Relaxed structures: Sb2Te3

Films of Sb2Te3 with (100) faces were cut to different thicknesses. Each has the bulk's composition, and bare surfaces. The in-plane lattice was held at the bulk's, and all atoms relaxed.

Sb2Te3 (Immm), relaxed in PBEsol (VASP):
{"group": "Immm", "cell": {"a": 4.303, "b": 6.238, "c": 22.794}, "sites": [["Sb", "4j", 0, 0.5, 0.1001], ["Sb", "4j", 0, 0.5, 0.3011], ["Te", "2b", 0, 0.5, 0.5], ["Te", "2c", 0, 0, 0.5], ["Te", "4i", 0, 0, 0.1056], ["Te", "4i", 0, 0, 0.303]]}

The (100) surface of Sb2Te3 (Immm), 6.5 Å film, relaxed in PBEsol (VASP):
30
Lattice="22.7901 0 0 0 6.238 0 0 0 17.3033" pbc="T T F"
Te 0 0 5.756
Te 0 3.119 6.41
Sb 3.605 0 6.479
Sb 19.185 0 6.479
Te 4.163 3.119 6.463
Te 18.627 3.119 6.463
Te 8.886 3.119 6.796
Te 13.904 3.119 6.796
Sb 8.668 0 7.232
Sb 14.122 0 7.232
Te 1.79 0 8.652
Te 5.801 0 8.652
Te 11.395 0 8.652
Te 16.99 0 8.652
Te 21 0 8.652
Sb 1.994 3.119 8.652
Sb 6.264 3.119 8.652
Te 11.395 3.119 8.652
Sb 16.526 3.119 8.652
Sb 20.796 3.119 8.652
Sb 8.668 0 10.072
Sb 14.122 0 10.072
Te 8.886 3.119 10.507
Te 13.904 3.119 10.507
Sb 3.605 0 10.825
Sb 19.185 0 10.825
Te 4.163 3.119 10.841
Te 18.627 3.119 10.841
Te 0 3.119 10.894
Te 0 0 11.548

The (100) surface of Sb2Te3 (Immm), 8.6 Å film, relaxed in PBEsol (VASP) (doubtful: the cells may differ in a second way, such as a distortion that only some of them made, so their differences needn't come from the stated change):
40
Lattice="22.7901 0 0 0 6.238 0 0 0 19.4549" pbc="T T F"
Te 8.442 3.119 6.075
Te 14.348 3.119 6.075
Sb 8.558 0 6.314
Sb 14.232 0 6.314
Te 11.395 3.119 6.619
Te 3.58 3.119 7.102
Te 19.21 3.119 7.102
Te 0 0 7.236
Sb 3.177 0 7.182
Te 11.395 0 7.156
Sb 19.613 0 7.182
Te 0 3.119 7.783
Te 6.263 0 8.185
Te 16.527 0 8.185
Sb 6.437 3.119 8.255
Sb 16.353 3.119 8.255
Te 9.113 3.119 9.619
Te 13.677 3.119 9.619
Sb 9.161 0 9.742
Sb 13.629 0 9.742
Sb 2.234 3.119 9.713
Sb 20.556 3.119 9.713
Te 2.282 0 9.836
Te 20.508 0 9.836
Sb 4.958 0 11.2
Sb 17.832 0 11.2
Te 5.132 3.119 11.27
Te 17.658 3.119 11.27
Te 11.395 0 11.672
Te 11.395 3.119 12.219
Te 0 3.119 12.299
Sb 8.218 3.119 12.273
Sb 14.572 3.119 12.273
Te 7.815 0 12.353
Te 14.975 0 12.353
Te 0 0 12.836
Sb 2.837 3.119 13.141
Sb 19.953 3.119 13.141
Te 2.953 0 13.38
Te 19.837 0 13.38
